Monoclinic In4PAs3 from first principles

This crystal was built from In4PAs3 (Pmm2) by rearranging the P and As atoms into a pattern of space group Pc.

How was it computed?
GPAW relaxed the cell in LDA, with GPAW's LDA PAW data sets, plane waves to 550 eV, Gaussian smearing of 0.02 eV. A copy was also relaxed with the machine-learned potential PET-MAD-S 1.6.

Computing times, on virtual CPUs of a shared server
Method | k-points | One run
LDA (GPAW) | 4×4×3 | 4 min on 4 CPUs
r2SCAN (VASP) | 4×4×3 | not given
HSE06 (VASP) | 2×2×2 | not given
PET-MAD-S 1.6 | n/a | under 1 s on 1 CPU
One run is the wall time to compute the 16-atom cell from scratch, at fixed geometry with those k-points, plus any analysis of its bands, orbitals and charges, which differs between methods.

The formation energy's elemental references include orthorhombic P.

Where are the atoms?
The crystal is monoclinic (Pc). Its primitive cell in POSCAR format:
In4PAs3
1.0
-4.2164 0.0029 5.9535
4.2226 -0.0029 5.9579
0.0059 8.4461 0
P As In
2 6 8
Direct
0.8745 0.8751 0.498
0.3745 0.8751 0.252
0.3748 0.3738 0.4983
0.8748 0.3738 0.2517
0.8748 0.8754 0.0015
0.3753 0.3742 0.002
0.3748 0.8754 0.7485
0.8753 0.3742 0.748
0.0055 0.9955 0.2555
0.4975 0.5081 0.2505
0.4961 0.997 0.006
0.9991 0.4987 0.0002
0.9961 0.997 0.744
0.4991 0.4987 0.7498
0.5055 0.9955 0.4945
0.9975 0.5081 0.4995

What does the calculation predict?
Property | Method and value
Formation energy (eV/atom) | LDA gives −0.212, PET-MAD-S 1.6 gives −0.376
Volume per atom (Å³) | LDA gives 26.53, PET-MAD-S 1.6 gives 27.72
Bulk modulus (GPa) | PET-MAD-S 1.6 gives 58

It has no band gap in LDA. r2SCAN in the program VASP disagrees on the band gap, giving 0.54 eV.

What has been measured?
The measured band gap is 0.611 eV at 0 K (Wei, 2011; on samples of about this composition whose sites are disordered), while LDA gives 0.00 eV.

What is known of its stability?
At 0 K, PET-MAD-S 1.6 finds no imaginary vibration at the zone centre.